Computed properties of Pb2BeSn2Te5 (P4mm)

Pb2BeSn2Te5 was built from Pb2CdSn2Te5 (P4mm; itself made from PbTe by substitution) by replacing Cd by Be.

How was it computed?
We optimised the atoms and lattice with plane-wave r2SCAN in VASP, keeping the symmetry. For comparison we relaxed it with PBEsol (VASP) and the machine-learned potential PET-MAD-S 1.6.

Computing times, on virtual CPUs of a shared AMD EPYC server
Method | k-points | One run
r2SCAN (VASP) | 7×7×2 | 4.3 min on 6 CPUs
PBEsol (VASP) | 7×7×2 | 4.2 min on 1 CPU
PET-MAD-S 1.6 | n/a | under 1 s on 1 CPU
One run is the wall time to compute the 10-atom cell from scratch, at fixed geometry with those k-points, plus any analysis of its bands, orbitals and charges, which differs between methods.

A machine-learned potential finds that this structure, once disturbed, distorts and gains at least 158 meV per atom. In a related crystal, the density of states at E_F still moved on a denser k-mesh. The density of states is a broadened average over interpolated bands, and can be 20% or more from the value at the Fermi level itself.

Where are the atoms?
The crystal is tetragonal (P4mm). Its primitive cell in fractional coordinates:
a, b, c = 4.372, 4.372, 15.859 Å; α, β, γ = 90°, 90°, 90°
Be 0 0 0.3713
Sn 0 0 0.5361
Sn 0 0 0.7424
Te 0.5 0.5 0.1393
Te 0.5 0.5 0.3472
Te 0.5 0.5 0.5392
Te 0.5 0.5 0.732
Te 0.5 0.5 0.9291
Pb 0 0 0.9667
Pb 0 0 0.1967

What does the calculation predict?
Property | Method and value
Formation energy (eV/atom) | r2SCAN gives −0.014, PBEsol gives −0.007, PET-MAD-S 1.6 gives −0.042
Volume per atom (Å³) | r2SCAN gives 30.31, PBEsol gives 29.07, PET-MAD-S 1.6 gives 30.52
Density of states at E_F (states/eV per atom) | r2SCAN gives 0.26, PBEsol gives 0.29

It has no band gap in r2SCAN, and the states at the Fermi level are mainly Sn p, Pb p and Te p.

What is known of its stability?
At 0 K, PET-MAD-S 1.6 finds it unstable, with imaginary vibration at the zone centre (down to 274i cm⁻¹).